Relaxed structures from a DFT study of vanadium (V, which isn't a vacancy) on Ga's site in GaN (P63mc)

They can include metastable forms and reference structures, such as a clean host or a free molecule. Learned potentials proposed many of the starting structures, and made any amorphous part.

A periodic cell (Ga35N36V, charge +2), relaxed in r2SCAN:
72
Lattice="9.5516 0 0 4.7758 8.2719 0 0 0 10.3689" pbc="T T T"
Ga 3.226 1.874 0.019
Ga 6.341 1.871 0.019
Ga 4.785 4.599 0.008
Ga 7.926 4.615 0.018
Ga 11.196 4.611 0.019
Ga 6.37 7.309 0.018
Ga 12.752 7.31 0.019
Ga 9.56 7.355 0.014
N 9.553 1.837 1.816
N 7.959 4.596 1.949
N 6.371 7.347 1.949
N 3.19 1.84 1.952
N 6.367 1.84 1.952
N 4.779 4.594 1.955
N 11.151 4.594 1.951
N 12.74 7.346 1.951
N 9.556 7.351 1.957
Ga 1.639 0.892 2.592
Ga 4.779 0.91 2.608
Ga 7.917 0.892 2.594
Ga 3.194 3.679 2.61
Ga 6.365 3.679 2.61
Ga 9.554 3.727 2.592
Ga 4.78 6.425 2.608
Ga 7.97 6.436 2.607
Ga 11.141 6.435 2.608
N 1.591 0.925 4.526
N 7.971 0.924 4.527
N 9.558 3.672 4.526
N 4.782 0.922 4.553
N 3.19 3.678 4.553
N 6.375 3.678 4.554
N 4.782 6.437 4.552
N 7.966 6.436 4.552
N 11.151 6.435 4.552
Ga 3.191 1.843 5.181
Ga 6.372 1.843 5.182
Ga 9.557 1.841 5.166
Ga 4.782 4.598 5.187
Ga 7.963 4.598 5.182
Ga 11.153 4.598 5.181
Ga 6.372 7.353 5.181
Ga 9.558 7.355 5.188
Ga 12.743 7.352 5.182
N 3.183 1.835 7.146
N 6.373 1.835 7.147
N 9.554 1.836 7.126
N 4.78 4.594 7.138
N 7.968 4.592 7.148
N 11.144 4.592 7.146
N 6.372 7.356 7.147
N 9.555 7.351 7.14
N 12.739 7.354 7.146
Ga 1.593 0.92 7.724
Ga 7.963 0.918 7.724
Ga 9.556 3.672 7.723
Ga 4.778 0.912 7.764
Ga 3.192 3.678 7.765
Ga 6.367 3.678 7.766
Ga 4.779 6.428 7.766
Ga 7.969 6.436 7.765
Ga 11.142 6.435 7.764
N 4.783 0.918 9.727
N 3.195 3.681 9.721
N 6.376 3.68 9.722
N 4.786 6.436 9.722
N 7.973 6.438 9.725
N 11.149 6.436 9.727
N 1.527 0.978 9.764
N 8.035 0.964 9.765
N 9.57 3.584 9.762
V 9.556 1.837 10.353

A periodic cell (Ga35N36V, atomic moments summing to 1.9 μB), relaxed in r2SCAN:
72
Lattice="9.5516 0 0 4.7758 8.2719 0 0 0 10.3689" pbc="T T T"
Ga 3.198 1.844 0.004
Ga 6.364 1.842 0.005
Ga 4.784 4.599 0.002
Ga 7.962 4.606 0.005
Ga 11.156 4.603 0.004
Ga 6.379 7.346 0.005
Ga 12.738 7.345 0.004
Ga 9.559 7.355 0.002
N 3.192 1.837 1.956
N 6.367 1.838 1.956
N 9.554 1.836 1.959
N 4.78 4.594 1.954
N 7.962 4.597 1.957
N 11.15 4.596 1.956
N 6.374 7.349 1.956
N 12.738 7.347 1.955
N 9.555 7.351 1.954
Ga 1.595 0.919 2.588
Ga 4.779 0.916 2.595
Ga 7.963 0.917 2.589
Ga 3.188 3.675 2.593
Ga 6.371 3.676 2.593
Ga 9.556 3.673 2.589
Ga 4.78 6.432 2.592
Ga 7.965 6.433 2.596
Ga 11.146 6.433 2.595
N 1.598 0.922 4.546
N 4.783 0.92 4.547
N 7.966 0.921 4.546
N 3.193 3.68 4.545
N 6.374 3.68 4.545
N 9.558 3.679 4.547
N 4.784 6.435 4.545
N 7.968 6.437 4.548
N 11.149 6.437 4.546
Ga 3.191 1.842 5.18
Ga 6.374 1.842 5.181
Ga 9.558 1.841 5.186
Ga 4.783 4.599 5.186
Ga 7.965 4.599 5.183
Ga 11.152 4.598 5.181
Ga 6.374 7.355 5.183
Ga 9.559 7.356 5.187
Ga 12.743 7.354 5.18
N 3.191 1.84 7.132
N 6.366 1.84 7.133
N 9.555 1.836 7.145
N 4.78 4.594 7.139
N 7.961 4.596 7.136
N 11.151 4.596 7.133
N 6.372 7.348 7.135
N 12.739 7.346 7.132
N 9.556 7.351 7.14
Ga 1.606 0.914 7.767
Ga 4.778 0.919 7.775
Ga 7.952 0.911 7.762
Ga 3.188 3.676 7.777
Ga 6.372 3.676 7.777
Ga 9.557 3.685 7.768
Ga 4.78 6.433 7.776
Ga 7.963 6.433 7.777
Ga 11.148 6.431 7.775
N 1.632 0.905 9.718
N 4.782 0.92 9.729
N 7.931 0.901 9.716
N 3.195 3.682 9.73
N 6.375 3.68 9.731
N 9.561 3.715 9.718
N 4.783 6.436 9.73
N 7.969 6.437 9.728
N 11.149 6.435 9.728
V 9.551 1.835 10.324

A periodic cell (Ga35N36V, charge +1, atomic moments summing to 0.9 μB), relaxed in r2SCAN:
72
Lattice="9.5516 0 0 4.7758 8.2719 0 0 0 10.3689" pbc="T T T"
Ga 3.214 1.863 0.015
Ga 6.348 1.86 0.014
Ga 4.79 4.602 0.005
Ga 7.952 4.607 0.008
Ga 11.18 4.606 0.015
Ga 6.376 7.337 0.008
Ga 12.745 7.321 0.014
Ga 9.561 7.357 0.007
N 9.545 1.83 1.882
N 7.961 4.596 1.949
N 6.372 7.348 1.949
N 3.186 1.838 1.957
N 6.363 1.839 1.956
N 4.779 4.594 1.954
N 11.148 4.591 1.957
N 12.737 7.343 1.955
N 9.556 7.352 1.954
Ga 1.607 0.905 2.587
Ga 4.775 0.914 2.602
Ga 7.934 0.901 2.594
Ga 3.19 3.677 2.602
Ga 6.368 3.678 2.6
Ga 9.55 3.69 2.587
Ga 4.78 6.428 2.6
Ga 7.968 6.434 2.597
Ga 11.141 6.43 2.602
N 1.593 0.924 4.535
N 7.968 0.923 4.537
N 3.192 3.68 4.549
N 6.375 3.679 4.549
N 9.558 3.673 4.535
N 4.783 6.437 4.548
N 7.966 6.436 4.546
N 4.782 0.922 4.551
N 11.151 6.436 4.55
Ga 3.19 1.843 5.18
Ga 6.373 1.843 5.183
Ga 9.556 1.84 5.178
Ga 4.783 4.598 5.186
Ga 7.965 4.599 5.181
Ga 11.152 4.597 5.18
Ga 6.374 7.354 5.181
Ga 9.558 7.356 5.185
Ga 12.743 7.353 5.183
N 3.187 1.838 7.138
N 6.373 1.836 7.145
N 9.552 1.835 7.138
N 4.781 4.595 7.138
N 7.966 4.595 7.14
N 11.148 4.593 7.138
N 6.373 7.353 7.14
N 9.556 7.352 7.138
N 12.74 7.353 7.144
Ga 1.599 0.918 7.746
Ga 9.557 3.678 7.747
Ga 4.778 0.915 7.769
Ga 7.959 0.916 7.754
Ga 3.191 3.677 7.772
Ga 6.371 3.679 7.771
Ga 4.782 6.43 7.77
Ga 7.968 6.435 7.768
Ga 11.144 6.432 7.769
N 4.782 0.921 9.727
N 1.58 0.965 9.733
N 9.585 3.639 9.732
N 3.202 3.685 9.727
N 6.381 3.682 9.725
N 4.789 6.44 9.726
N 7.972 6.439 9.725
N 11.149 6.434 9.727
N 7.979 0.929 9.765
V 9.545 1.831 10.336

A periodic cell (Ga69N70V, charge +2), relaxed in r2SCAN:
140
Lattice="9.5516 5.5146 -5.1844 3.1839 11.0292 5.1844 11.1435 -2.7573 5.1844" pbc="T T T"
N 9.552 7.354 -3.372
N 7.961 4.596 -3.239
N 11.144 4.596 -3.241
Ga 6.358 3.669 -2.593
Ga 9.552 3.668 -2.588
Ga 7.919 6.411 -2.594
Ga 11.188 6.411 -2.598
N 7.966 6.437 -0.665
N 11.136 6.437 -0.668
N 9.552 9.181 -0.668
N 1.51 0.972 -0.609
N 6.368 3.676 -0.646
N 9.554 3.674 -0.644
N 12.742 3.676 -0.644
N 15.935 3.675 -0.643
N 14.327 6.433 -0.644
N 12.739 9.192 -0.642
N 11.144 11.947 -0.645
Ga 6.368 1.84 -0.006
Ga 9.548 1.834 -0.011
Ga 12.737 1.838 -0.011
Ga 3.223 1.868 0.01
Ga 4.789 4.603 0
Ga 7.962 4.592 -0.007
Ga 11.146 4.593 -0.011
Ga 14.328 4.599 -0.001
Ga 17.477 4.623 0.011
Ga 6.366 7.357 -0.007
Ga 9.552 7.353 -0.006
Ga 12.735 7.355 -0.005
Ga 15.908 7.361 -0.001
Ga 7.959 10.113 -0.01
Ga 11.146 10.108 -0.004
Ga 14.333 10.113 0
Ga 12.737 12.854 -0.001
N 3.186 1.841 1.945
N 6.369 1.838 1.946
N 15.918 1.838 1.949
N 1.595 4.597 1.944
N 4.776 4.596 1.948
N 7.96 4.596 1.942
N 11.143 4.598 1.94
N 14.326 4.593 1.95
N 17.511 4.596 1.946
N 15.92 7.35 1.949
N 6.368 7.354 1.943
N 9.552 7.353 1.938
N 12.732 7.35 1.944
N 19.103 7.352 1.943
N 7.962 10.109 1.94
N 11.139 10.109 1.944
N 17.514 10.11 1.947
N 9.549 12.868 1.95
N 12.733 12.871 1.949
N 15.921 12.87 1.947
N 4.78 -0.918 1.951
N 9.555 1.836 1.957
N 12.733 1.836 1.957
N 14.328 10.111 1.953
Ga 11.144 0.918 2.534
Ga 4.789 0.915 2.593
Ga 7.955 0.922 2.58
Ga 14.33 0.921 2.582
Ga 3.195 3.683 2.601
Ga 6.37 3.678 2.588
Ga 9.553 3.684 2.579
Ga 12.73 3.682 2.581
Ga 15.907 3.672 2.592
Ga 4.778 6.435 2.588
Ga 7.961 6.435 2.583
Ga 11.141 6.435 2.586
Ga 14.323 6.435 2.586
Ga 17.503 6.439 2.597
Ga 20.697 6.485 2.587
Ga 6.374 9.189 2.58
Ga 9.551 9.189 2.586
Ga 12.733 9.19 2.581
Ga 15.921 9.192 2.584
Ga 19.103 9.205 2.59
Ga 7.962 11.941 2.582
Ga 11.142 11.945 2.586
Ga 14.328 11.95 2.584
Ga 17.513 11.949 2.585
Ga 15.932 14.699 2.59
N 7.961 0.918 4.536
N 14.331 0.92 4.536
N 6.372 3.675 4.539
N 9.562 3.665 4.536
N 12.727 3.664 4.537
N 15.92 3.676 4.539
N 4.778 6.436 4.54
N 7.963 6.434 4.536
N 11.144 6.43 4.541
N 14.325 6.429 4.543
N 17.511 6.436 4.54
N 3.184 9.191 4.536
N 6.364 9.204 4.537
N 9.55 9.192 4.54
N 12.733 9.189 4.54
N 15.922 9.19 4.542
N 19.107 9.196 4.54
N 7.945 11.946 4.538
N 11.139 11.947 4.542
N 14.328 11.95 4.541
N 17.516 11.95 4.543
N 20.703 11.961 4.541
N 9.636 -1.79 4.575
N 11.147 0.821 4.573
V 11.145 -0.919 5.165
Ga 9.509 1.858 5.192
Ga 12.78 1.857 5.194
Ga 7.959 4.6 5.179
Ga 11.144 4.6 5.184
Ga 14.329 4.594 5.179
Ga 6.371 7.349 5.179
Ga 9.553 7.353 5.179
Ga 12.733 7.351 5.173
Ga 15.915 7.352 5.174
Ga 4.772 10.062 5.193
Ga 7.965 10.108 5.184
Ga 11.141 10.108 5.173
Ga 14.326 10.109 5.153
Ga 17.512 10.111 5.174
Ga 20.698 10.109 5.183
Ga 22.294 12.823 5.195
Ga 19.102 12.867 5.184
N 11.146 4.599 7.135
N 14.328 4.597 7.131
N 9.553 7.354 7.133
N 12.736 7.358 7.143
N 15.918 7.357 7.142
N 11.148 10.109 7.143
N 14.327 10.11 7.125
N 17.507 10.109 7.142
Ga 12.737 9.192 7.721
Ga 15.918 9.192 7.718
Ga 12.738 3.69 7.777
Ga 11.138 6.436 7.77
Ga 14.327 6.429 7.765
Ga 9.551 9.186 7.77

A periodic cell (Ga69N70V, atomic moments summing to 1.8 μB), relaxed in r2SCAN:
140
Lattice="9.5516 5.5146 -5.1844 3.1839 11.0292 5.1844 11.1435 -2.7573 5.1844" pbc="T T T"
N 7.957 4.595 -3.232
N 11.143 4.594 -3.235
N 9.551 7.353 -3.231
Ga 6.366 3.676 -2.59
Ga 9.55 3.679 -2.593
Ga 7.961 6.435 -2.593
Ga 11.143 6.435 -2.596
N 1.622 0.904 -0.647
N 6.364 3.674 -0.638
N 9.549 3.676 -0.641
N 12.733 3.675 -0.643
N 15.91 3.675 -0.637
N 7.957 6.431 -0.64
N 11.146 6.432 -0.641
N 14.328 6.433 -0.635
N 9.552 9.192 -0.641
N 12.736 9.19 -0.634
N 11.144 11.947 -0.635
Ga 3.199 1.837 0.003
Ga 6.372 1.838 0.003
Ga 9.548 1.839 -0.006
Ga 12.738 1.839 -0.008
Ga 4.774 4.595 0.003
Ga 7.956 4.594 -0.004
Ga 11.142 4.595 -0.007
Ga 14.32 4.594 0.001
Ga 17.499 4.594 0.001
Ga 6.365 7.351 -0.004
Ga 9.551 7.352 -0.011
Ga 12.734 7.351 0.001
Ga 15.92 7.353 0.001
Ga 7.959 10.108 -0.007
Ga 11.142 10.108 0.001
Ga 14.328 10.11 0.003
Ga 12.737 12.866 0.002
N 9.549 1.841 1.946
N 12.739 1.84 1.945
N 7.958 4.596 1.949
N 11.143 4.596 1.947
N 6.367 7.352 1.949
N 9.552 7.353 1.945
N 19.102 7.353 1.949
N 7.959 10.111 1.947
N 4.777 -0.918 1.953
N 3.186 1.839 1.955
N 6.368 1.838 1.956
N 15.919 1.838 1.954
N 1.594 4.598 1.954
N 4.774 4.595 1.956
N 14.326 4.596 1.954
N 17.509 4.594 1.952
N 12.735 7.354 1.955
N 15.92 7.354 1.954
N 11.144 10.11 1.955
N 14.328 10.111 1.956
N 17.512 10.11 1.953
N 9.551 12.867 1.954
N 12.737 12.869 1.954
N 15.92 12.868 1.953
Ga 4.776 0.919 2.597
Ga 7.961 0.92 2.592
Ga 11.144 0.935 2.585
Ga 14.326 0.919 2.592
Ga 3.183 3.676 2.598
Ga 6.368 3.677 2.593
Ga 9.551 3.679 2.587
Ga 12.734 3.677 2.591
Ga 15.918 3.676 2.594
Ga 4.777 6.434 2.594
Ga 7.961 6.434 2.587
Ga 11.141 6.434 2.589
Ga 14.328 6.434 2.592
Ga 17.512 6.433 2.591
Ga 20.696 6.433 2.588
Ga 6.369 9.19 2.587
Ga 9.55 9.19 2.589
Ga 12.736 9.192 2.597
Ga 15.92 9.192 2.595
Ga 19.105 9.191 2.588
Ga 7.959 11.948 2.591
Ga 11.144 11.949 2.592
Ga 14.328 11.949 2.595
Ga 17.514 11.95 2.589
Ga 15.92 14.707 2.589
N 9.526 -1.855 4.539
N 7.962 0.918 4.546
N 14.327 0.918 4.546
N 11.147 0.953 4.536
N 6.369 3.676 4.547
N 9.55 3.686 4.54
N 12.74 3.685 4.544
N 15.916 3.674 4.546
N 4.778 6.433 4.547
N 7.963 6.434 4.541
N 11.144 6.433 4.542
N 14.327 6.433 4.544
N 17.511 6.431 4.543
N 3.186 9.191 4.547
N 6.376 9.183 4.541
N 9.552 9.19 4.542
N 15.918 9.191 4.55
N 19.102 9.188 4.541
N 7.97 11.946 4.544
N 11.143 11.947 4.544
N 14.327 11.946 4.549
N 17.513 11.948 4.541
N 20.69 11.939 4.548
N 12.735 9.19 4.552
V 11.144 -0.919 5.143
Ga 9.548 1.852 5.182
Ga 12.743 1.852 5.187
Ga 7.959 4.599 5.183
Ga 11.145 4.597 5.184
Ga 14.33 4.599 5.188
Ga 6.372 7.349 5.184
Ga 12.735 7.349 5.183
Ga 15.919 7.349 5.179
Ga 9.553 7.353 5.184
Ga 4.787 10.1 5.183
Ga 7.962 10.11 5.184
Ga 11.14 10.111 5.183
Ga 14.327 10.109 5.19
Ga 17.514 10.111 5.177
Ga 20.691 10.103 5.186
Ga 19.102 12.866 5.185
Ga 22.281 12.856 5.186
N 11.145 4.596 7.137
N 14.328 4.596 7.141
N 12.735 7.349 7.135
N 15.919 7.35 7.131
N 9.555 7.354 7.137
N 11.14 10.112 7.135
N 17.514 10.113 7.13
N 14.328 10.111 7.153
Ga 12.736 3.677 7.781
Ga 11.143 6.432 7.78
Ga 14.329 6.435 7.778
Ga 9.55 9.191 7.78
Ga 12.725 9.185 7.771
Ga 15.932 9.184 7.771

A periodic cell (Ga69N70V, charge +1, atomic moments summing to 0.9 μB), relaxed in r2SCAN:
140
Lattice="9.5516 5.5146 -5.1844 3.1839 11.0292 5.1844 11.1435 -2.7573 5.1844" pbc="T T T"
N 9.543 7.348 -3.306
N 7.957 4.591 -3.233
N 11.145 4.594 -3.24
Ga 6.36 3.67 -2.59
Ga 9.552 3.671 -2.591
Ga 7.936 6.42 -2.594
Ga 11.155 6.423 -2.602
N 7.963 6.435 -0.653
N 11.14 6.435 -0.657
N 9.552 9.185 -0.656
N 1.567 0.959 -0.636
N 6.369 3.676 -0.64
N 9.554 3.675 -0.643
N 12.738 3.676 -0.642
N 15.922 3.674 -0.638
N 14.329 6.434 -0.638
N 12.739 9.192 -0.638
N 11.145 11.948 -0.639
Ga 6.371 1.839 -0.001
Ga 9.55 1.836 -0.008
Ga 12.737 1.838 -0.007
Ga 3.21 1.855 0.011
Ga 4.785 4.6 0.003
Ga 7.962 4.593 -0.005
Ga 11.145 4.596 -0.007
Ga 14.324 4.597 0.002
Ga 17.484 4.611 0.009
Ga 6.367 7.355 -0.005
Ga 9.553 7.353 -0.005
Ga 12.734 7.354 -0.002
Ga 15.917 7.358 0.001
Ga 7.961 10.11 -0.007
Ga 11.144 10.108 -0.002
Ga 14.332 10.112 0.001
Ga 12.739 12.862 0.001
N 7.96 4.596 1.947
N 11.144 4.597 1.945
N 6.369 7.353 1.947
N 9.552 7.352 1.944
N 12.733 7.351 1.949
N 19.103 7.353 1.945
N 7.961 10.109 1.946
N 11.141 10.108 1.949
N 4.778 -0.917 1.953
N 3.184 1.84 1.954
N 6.368 1.838 1.952
N 9.552 1.838 1.952
N 12.736 1.838 1.952
N 15.917 1.837 1.953
N 1.593 4.595 1.954
N 4.776 4.596 1.954
N 14.325 4.595 1.953
N 17.506 4.596 1.952
N 15.919 7.352 1.952
N 14.327 10.11 1.954
N 17.513 10.11 1.95
N 9.55 12.866 1.953
N 12.735 12.868 1.952
N 15.921 12.869 1.95
Ga 4.78 0.918 2.597
Ga 7.958 0.922 2.587
Ga 11.144 0.924 2.561
Ga 14.327 0.919 2.589
Ga 3.189 3.679 2.6
Ga 6.369 3.678 2.591
Ga 9.553 3.681 2.583
Ga 12.732 3.679 2.588
Ga 15.91 3.673 2.595
Ga 4.778 6.435 2.591
Ga 7.961 6.434 2.586
Ga 11.142 6.434 2.589
Ga 14.324 6.435 2.59
Ga 17.506 6.437 2.594
Ga 20.692 6.449 2.583
Ga 6.372 9.19 2.584
Ga 9.551 9.189 2.589
Ga 12.734 9.19 2.588
Ga 15.919 9.192 2.589
Ga 19.105 9.197 2.59
Ga 7.96 11.944 2.588
Ga 11.143 11.945 2.59
Ga 14.328 11.948 2.589
Ga 17.513 11.949 2.588
Ga 15.926 14.703 2.59
N 7.965 0.92 4.542
N 11.166 0.877 4.547
N 14.334 0.922 4.544
N 6.372 3.676 4.543
N 9.561 3.67 4.54
N 12.736 3.672 4.543
N 15.921 3.676 4.544
N 4.779 6.436 4.543
N 7.963 6.434 4.54
N 11.146 6.432 4.544
N 14.326 6.432 4.545
N 17.512 6.435 4.541
N 3.188 9.193 4.542
N 6.368 9.201 4.54
N 9.552 9.191 4.544
N 12.734 9.189 4.545
N 15.92 9.191 4.545
N 19.106 9.192 4.542
N 7.957 11.949 4.543
N 11.143 11.946 4.545
N 14.329 11.947 4.544
N 17.514 11.948 4.543
N 20.696 11.95 4.546
N 9.575 -1.826 4.579
V 11.136 -0.924 5.151
Ga 9.537 1.848 5.186
Ga 12.763 1.852 5.194
Ga 7.962 4.597 5.182
Ga 11.148 4.598 5.185
Ga 14.33 4.597 5.184
Ga 6.371 7.353 5.182
Ga 9.554 7.353 5.183
Ga 12.735 7.352 5.181
Ga 15.918 7.352 5.177
Ga 4.777 10.092 5.186
Ga 7.965 10.112 5.186
Ga 11.143 10.109 5.181
Ga 14.325 10.108 5.171
Ga 17.513 10.111 5.177
Ga 20.695 10.106 5.187
Ga 22.287 12.836 5.193
Ga 19.1 12.865 5.187
N 11.146 4.596 7.137
N 14.327 4.596 7.136
N 9.553 7.354 7.136
N 12.735 7.355 7.145
N 15.919 7.353 7.136
N 11.145 10.109 7.145
N 14.325 10.108 7.138
N 17.511 10.11 7.137
Ga 15.923 9.188 7.746
Ga 12.737 3.681 7.781
Ga 11.139 6.433 7.777
Ga 14.329 6.431 7.772
Ga 9.549 9.188 7.777
Ga 12.732 9.189 7.753

A periodic cell (Ga35N36V, charge +2), relaxed in HSE06:
72
Lattice="9.5516 0 0 4.7758 8.2719 0 0 0 10.3689" pbc="T T T"
Ga 3.218 1.87 0.017
Ga 6.345 1.868 0.017
Ga 4.785 4.599 0.003
Ga 7.929 4.612 0.018
Ga 11.19 4.607 0.017
Ga 6.369 7.315 0.017
Ga 12.75 7.314 0.017
Ga 9.559 7.356 0.015
N 9.553 1.836 1.793
N 7.961 4.593 1.95
N 6.37 7.349 1.949
N 3.187 1.84 1.95
N 6.371 1.841 1.951
N 4.779 4.594 1.951
N 11.149 4.592 1.95
N 12.741 7.348 1.95
N 9.555 7.351 1.959
Ga 1.637 0.894 2.59
Ga 4.779 0.913 2.605
Ga 7.92 0.892 2.592
Ga 3.194 3.679 2.609
Ga 6.364 3.68 2.608
Ga 9.555 3.723 2.591
Ga 4.78 6.425 2.608
Ga 7.968 6.436 2.605
Ga 11.142 6.435 2.605
N 1.595 0.924 4.525
N 7.971 0.924 4.527
N 9.559 3.674 4.526
N 4.784 0.922 4.55
N 3.192 3.679 4.552
N 6.377 3.68 4.552
N 4.785 6.437 4.552
N 7.968 6.437 4.551
N 11.152 6.436 4.55
Ga 3.194 1.844 5.18
Ga 6.372 1.845 5.181
Ga 9.559 1.84 5.157
Ga 4.784 4.598 5.187
Ga 7.964 4.6 5.183
Ga 11.155 4.599 5.181
Ga 6.375 7.352 5.182
Ga 9.56 7.356 5.189
Ga 12.745 7.351 5.181
N 3.182 1.834 7.146
N 6.375 1.835 7.148
N 9.553 1.835 7.121
N 4.779 4.594 7.14
N 11.142 4.59 7.147
N 6.372 7.358 7.15
N 9.555 7.352 7.142
N 12.739 7.356 7.147
N 7.969 4.591 7.151
Ga 1.592 0.922 7.725
Ga 7.964 0.918 7.724
Ga 9.557 3.669 7.725
Ga 4.778 0.913 7.767
Ga 3.191 3.677 7.767
Ga 6.367 3.678 7.767
Ga 4.779 6.428 7.767
Ga 7.968 6.436 7.769
Ga 11.142 6.434 7.767
N 4.781 0.921 9.731
N 3.192 3.68 9.726
N 6.379 3.679 9.726
N 4.785 6.44 9.727
N 7.97 6.437 9.731
N 11.148 6.434 9.731
N 1.5 0.991 9.771
N 8.056 0.975 9.772
N 9.568 3.558 9.771
V 9.552 1.837 10.356

A periodic cell (Ga35N36V, charge +1, net moment 1 μB), relaxed in HSE06:
72
Lattice="9.5516 0 0 4.7758 8.2719 0 0 0 10.3689" pbc="T T T"
Ga 3.206 1.859 0.012
Ga 6.352 1.857 0.013
Ga 4.79 4.602 0.001
Ga 7.956 4.606 0.005
Ga 11.173 4.601 0.011
Ga 6.377 7.341 0.005
Ga 12.744 7.327 0.012
Ga 9.561 7.356 0.009
N 9.545 1.832 1.869
N 7.961 4.594 1.947
N 6.37 7.35 1.947
N 3.183 1.838 1.956
N 6.365 1.839 1.956
N 4.779 4.594 1.952
N 11.146 4.59 1.955
N 12.737 7.345 1.955
N 9.555 7.351 1.957
Ga 1.603 0.907 2.585
Ga 4.774 0.916 2.601
Ga 7.939 0.904 2.592
Ga 3.19 3.677 2.601
Ga 6.367 3.678 2.6
Ga 9.549 3.687 2.586
Ga 4.779 6.428 2.6
Ga 7.965 6.433 2.596
Ga 11.142 6.429 2.601
N 1.596 0.924 4.534
N 7.968 0.922 4.537
N 3.193 3.68 4.549
N 6.377 3.679 4.55
N 9.559 3.674 4.534
N 4.785 6.437 4.549
N 7.968 6.437 4.546
N 11.151 6.436 4.55
N 4.784 0.922 4.551
Ga 3.192 1.843 5.179
Ga 6.374 1.843 5.183
Ga 9.558 1.84 5.172
Ga 4.784 4.599 5.186
Ga 7.967 4.599 5.181
Ga 11.153 4.597 5.18
Ga 6.376 7.355 5.179
Ga 9.559 7.356 5.188
Ga 12.744 7.353 5.183
N 3.186 1.838 7.139
N 6.373 1.836 7.146
N 9.551 1.834 7.136
N 4.78 4.595 7.139
N 7.965 4.594 7.141
N 11.147 4.593 7.139
N 6.372 7.354 7.14
N 9.556 7.352 7.142
N 12.739 7.353 7.145
Ga 1.599 0.918 7.746
Ga 9.557 3.678 7.747
Ga 4.777 0.917 7.773
Ga 7.959 0.915 7.753
Ga 3.191 3.677 7.773
Ga 6.37 3.678 7.772
Ga 4.781 6.431 7.771
Ga 7.966 6.434 7.77
Ga 11.144 6.432 7.773
N 4.781 0.923 9.733
N 1.563 0.972 9.736
N 9.583 3.621 9.735
N 3.199 3.684 9.73
N 6.383 3.681 9.729
N 4.788 6.443 9.729
N 7.971 6.438 9.728
N 11.15 6.433 9.732
N 7.996 0.94 9.769
V 9.546 1.831 10.339

A periodic cell (Ga35N36V, net moment 2 μB), relaxed in HSE06:
72
Lattice="9.5516 0 0 4.7758 8.2719 0 0 0 10.3689" pbc="T T T"
Ga 3.197 1.84 0.001
Ga 6.365 1.839 0.002
Ga 11.153 4.603 0.001
Ga 12.736 7.346 0.002
Ga 6.384 7.35 -0.001
N 9.555 7.351 1.95
N 3.186 1.837 1.956
N 6.371 1.836 1.955
N 9.553 1.836 1.964
N 4.78 4.595 1.95
N 7.963 4.595 1.952
N 11.146 4.593 1.955
N 6.371 7.351 1.953
N 12.738 7.351 1.956
Ga 1.592 0.919 2.595
Ga 4.778 0.917 2.591
Ga 7.965 0.919 2.598
Ga 3.188 3.676 2.591
Ga 6.371 3.676 2.591
Ga 9.554 3.672 2.595
Ga 4.78 6.432 2.592
Ga 7.964 6.433 2.59
Ga 11.146 6.432 2.591
N 4.784 0.921 4.543
N 3.193 3.68 4.544
N 6.376 3.68 4.543
N 4.784 6.436 4.544
N 7.969 6.437 4.543
N 11.151 6.437 4.543
N 1.601 0.922 4.553
N 7.966 0.921 4.555
N 9.56 3.68 4.552
Ga 3.194 1.843 5.181
Ga 6.372 1.843 5.181
Ga 9.56 1.841 5.189
Ga 4.784 4.598 5.184
Ga 7.966 4.6 5.181
Ga 11.154 4.599 5.182
Ga 6.376 7.354 5.181
Ga 9.559 7.356 5.183
Ga 12.743 7.352 5.182
N 3.19 1.839 7.133
N 6.367 1.839 7.134
N 4.78 4.595 7.138
N 7.959 4.595 7.133
N 11.151 4.595 7.133
N 6.371 7.348 7.134
N 12.738 7.346 7.134
N 9.555 7.351 7.136
N 9.553 1.836 7.154
Ga 1.607 0.912 7.77
Ga 4.779 0.918 7.775
Ga 7.949 0.91 7.769
Ga 3.188 3.676 7.776
Ga 6.371 3.676 7.776
Ga 9.555 3.689 7.771
Ga 4.78 6.433 7.776
Ga 7.963 6.432 7.775
Ga 11.146 6.432 7.776
N 1.624 0.911 9.721
N 4.782 0.922 9.729
N 7.939 0.905 9.723
N 3.193 3.679 9.731
N 6.378 3.679 9.731
N 9.562 3.706 9.721
N 4.785 6.439 9.732
N 7.968 6.436 9.727
N 11.15 6.434 9.729
V 9.551 1.835 10.334
Ga 4.784 4.599 10.366
Ga 7.967 4.607 10.368
Ga 9.558 7.355 10.364
